Computed properties of MgMo2Rh3 (P4/mmm)

The starting structure is a calculated one from the Alexandria database (agm005790459).

Our DFT code relaxed the cell in r2SCAN, with our DFT code's soft PAW datasets, plane waves to 500 eV, Gaussian smearing of 0.1 eV. A copy was also relaxed with the hybrid HSE06 (our DFT code).

Computing times, on virtual CPUs of a shared AMD EPYC server
Method | k-points | One run
r2SCAN (our DFT code) | 13×13×3 | 33 s on 1 CPU
r2SCAN+SOC (our DFT code) | 13×13×3 | 74 s on 1 CPU
MS-B86bl (VASP) | 13×13×3 | not given
HSE06 (our DFT code) | 11×11×3 | 44 s on 4 CPUs
One run is the wall time to compute the 6-atom cell from scratch, at fixed geometry with those k-points, plus any analysis of its bands, orbitals and charges, which differs between methods.

The plasma energy is the unscreened one, from the bands' slopes on the Fermi surface, which was sampled on a fine grid of its own, and not on the k-mesh. It is not the plasmon's energy, which is shifted by transitions between bands. Among metals that have been measured, Drude fits to optical data mostly come within 10% of such values for simple and noble metals. They are up to about 40% lower for transition metals and their compounds, and lower still for strongly correlated ones. The mean over directions is a root mean square. The product ρλ of resistivity and mean free path follows from the Fermi surface alone, which was sampled on a fine grid of its own, and not on the k-mesh. It assumes one mean free path λ for all electrons, and gives neither ρ nor λ by itself. The smaller it is, the less resistivity a thin film's or wire's surfaces add. As a guide to real films it is rough: among metals that have been measured, fits to resistivity against thickness match it for some, and are larger for most, at times tenfold. The mean over directions is a harmonic one. HSE06 tends to make a metal's bands too wide and its moments too large, so a GGA is often nearer to measurement.

The crystal is tetragonal (P4/mmm). Its primitive cell in extended XYZ format, in Å:
6
Lattice="2.8053 0 0 0 2.8053 0 0 0 11.1478" pbc="T T T"
Mg 0 0 0
Mo 0 0 3.665
Mo 0 0 7.483
Rh 1.403 1.403 5.574
Rh 1.403 1.403 1.885
Rh 1.403 1.403 9.263

Property | Method and value
Formation energy (eV/atom) | r2SCAN gives −0.268, HSE06 gives −0.328
Volume per atom (Å³) | r2SCAN gives 14.62, HSE06 gives 14.37
Drude plasma energy (mean over directions), in eV | r2SCAN gives 6.27
Resistivity times mean free path, ρλ (mean over directions), in 10⁻¹⁶ Ω m² | r2SCAN gives 7.86

It has no band gap in r2SCAN, and the states at the Fermi level are mainly Mo d and Rh d. It has none in HSE06 either.

At 0 K, PBEsol in our DFT code finds an imaginary vibration in a supercell of 300 atoms, which may only come from too few k-points.